Computed properties of AgPb3 (Fm-3m)

AgPb3 was derived from Na (Im-3m) by replacing Na by Li, then replacing Li by Pb, then replacing 25% of the Pb by Ag in an ordered pattern.

Structure relaxed by r2SCAN in the program VASP. Relaxed separately: PBE (GPAW), the machine-learned potential SevenNet-l3i5 and PBEsol (VASP).

Computing times, on virtual CPUs of a shared server
Method | k-points | One run
r2SCAN (VASP) | 8×8×8 | not given
r2SCAN (GPAW) | 8×8×8 | 3.2 min on 2 CPUs
PBE (GPAW) | 8×8×8 | 64 s on 2 CPUs
PBEsol (VASP) | 8×8×8 | not given
rSCAN (GPAW) | 8×8×8 | 2.4 min on 2 CPUs
SevenNet-l3i5 | n/a | under 1 s on 1 CPU
One run is the wall time to compute the 4-atom cell from scratch, at fixed geometry with those k-points, plus any analysis of its bands, orbitals and charges, which differs between methods.

A machine-learned potential finds that this structure, once disturbed, distorts and gains at least 48 meV per atom. The density of states is a broadened average over interpolated bands, and can be 20% or more from the value at the Fermi level itself.

The crystal is cubic (Fm-3m). Its primitive cell in POSCAR format:
AgPb3
1.0
0 -3.8181 3.8181
-3.8181 0 3.8181
0 -3.8181 -3.8181
Ag Pb
1 3
Direct
0 0 0
0.25 0.5 0.25
0.5 0 0.5
0.75 0.5 0.75

Formation energy (eV/atom): r2SCAN gives 0.150, PBE gives 0.128, SevenNet-l3i5 gives 0.075, PBEsol gives 0.145
Volume per atom (Å³): r2SCAN gives 27.83, PBE gives 28.43, SevenNet-l3i5 gives 28.42, PBEsol gives 26.62
Density of states within 0.4 eV of E_F (states/eV per atom): r2SCAN gives 0.58, PBE gives 0.60, PBEsol gives 0.57

It has no band gap in r2SCAN.

At 0 K, PBE finds it unstable against strain. In r2SCAN it is unstable against its elements.